Computed properties of Sr2PtSeO6 (C2/m)

This crystal was modelled from Sr2NiTeO6 (C2/m) by replacing Ni by Pt, then replacing Te by Se.

PBEsol: plane-wave DFT (VASP), gave the structure
G0W0@PBE: many-body GW (VASP), at the PBEsol geometry
SevenNet-l3i5: machine-learned potential, relaxed for itself

Computing times, on virtual CPUs of a shared server
Method | k-points | One run
PBEsol (VASP) | 5×5×5 | not given
r2SCAN (VASP) | 5×5×5 | not given
HSE06@PBE (GPAW) | 3×3×3 | 2.6 min on 4 CPUs
G0W0@PBE (VASP) | 2×2×2 | not given
SevenNet-l3i5 | n/a | under 1 s on 1 CPU
One run is the wall time to compute the 10-atom cell from scratch, at fixed geometry with those k-points, plus any analysis of its bands, orbitals and charges, which differs between methods.

The G0W0@PBE gap is rough, as its k-mesh is coarse. Spin-orbit coupling is left out of the properties listed below, though the crystal holds Pt.

The crystal is monoclinic (C2/m). Its primitive cell in POSCAR format:
Sr2PtSeO6
1.0
5.188 -2.6643 0.7697
5.188 2.6643 0.7697
-2.8792 0 4.9389
O Pt Sr Se
6 1 2 1
Direct
0.187 0.187 0.1398
0.813 0.813 0.8602
0.7655 0.2463 0.7738
0.7537 0.2345 0.2262
0.2345 0.7537 0.2262
0.2463 0.7655 0.7738
0 0 0.5
0.3099 0.3099 0.8372
0.6901 0.6901 0.1628
0 0 0

Sr has 7 O at 2.51 to 2.72 Å; Pt has 4 O at 2.01 Å; Se has 6 O at 1.82 to 1.84 Å.

Property | Method and value
Band gap (eV) | PBEsol gives 2.00, G0W0@PBE gives 3.92
Formation energy (eV/atom) | PBEsol gives −1.650, SevenNet-l3i5 gives −1.529
Volume per atom (Å³) | PBEsol gives 14.83, SevenNet-l3i5 gives 15.36
Mean static permittivity | PBEsol gives 10.6
Bulk modulus (GPa) | PBEsol gives 64, SevenNet-l3i5 gives 58
Long-wavelength refractive index | PBEsol gives 2.02

In PBEsol the gap is indirect; the valence edge is mainly O p and Pt d.

At 0 K, PBEsol finds no imaginary vibration at the zone centre.